Fe6BC (Pmc21)

The starting structure is Materials Project mp-1225026.

Method
VASP relaxed the atoms and the lattice in PBE, with PBE PAW potentials (B, C, Fe_pv), a 520 eV cutoff, Gaussian smearing of 0.1 eV and 4×6×5 k-points along the computed cell's own vectors. The spins are collinear and spin–orbit coupling is left out, so no moment has an orbital part. An atom's moment is the part within a sphere round it, so the atoms' moments needn't add up to the cell's. In a test, such moments on V to Ni lay typically 0.2 to 0.4 μB from measured ordered moments. In a test, a search of spin orders like the one below ended with antiparallel spins for three in four known antiferromagnets, and with parallel ones for seven in eight ferromagnets.

Computing times, on virtual CPUs of a shared Intel Xeon server
Method | k-points | Work | Runs | Total CPU time
PBE (VASP) | 4×6×5 | 1 cell of 16 atoms, relaxed | 5 | 10 h
A total includes any relaxation, mostly from another method's geometry, and further runs for band edges, spin states, other properties or references, whose cells and meshes can differ.

The PBE formation energy is against the pure elements, each relaxed by the same method, and has no fitted corrections. In a test on known compounds, such values lay typically 0.05 eV per atom from measured enthalpies, and over 0.18 in one case of ten. It doesn't show whether the crystal is stable against other compounds.

Structure
The crystal is orthorhombic (Pmc21). Its 16-atom cell in POSCAR format:
Fe6BC
1.0
6.633 0 0
0 4.4365 0
0 0 5.2139
B C Fe
2 2 12
Direct
0 0.8187 0.882
0 0.1813 0.382
0.5 0.6841 0.1222
0.5 0.3159 0.6222
0 0.6219 0.5219
0 0.3781 0.0219
0.5 0.9054 0.4655
0.5 0.0946 0.9655
0.8057 0.0953 0.6783
0.1943 0.9047 0.1783
0.3144 0.4121 0.3259
0.6856 0.5879 0.8259
0.6856 0.4121 0.3259
0.3144 0.5879 0.8259
0.1943 0.0953 0.6783
0.8057 0.9047 0.1783

Spin moments in μB, in the same order of atoms:
PBE: −0.15 −0.15 −0.12 −0.12 2.24 2.24 2.11 2.11 1.98 1.98 1.87 1.87 1.87 1.87 1.98 1.98

Results
Net spin moment of the 16-atom cell: PBE gives 23.19 μB
Formation energy: PBE gives −0.076 eV/atom
Volume: PBE gives 9.59 Å³ per atom

In PBE the state given has parallel spins, and no gap or one of under 0.1 eV. Its spins started with sizes of 3 μB on Fe. The crystal was first relaxed from a start with parallel spins, and two other patterns of signs were then tried at that geometry. The first state is the one given. The nearest other had antiparallel spins that don't cancel, with a net moment of 3.62 μB for this cell, and lay 118 meV per atom of Fe above it. An order that wasn't tried may lie lower. The relaxation kept the symmetry of the atoms and their starting spins. Any distortions of under 0.02 Å were then averaged out.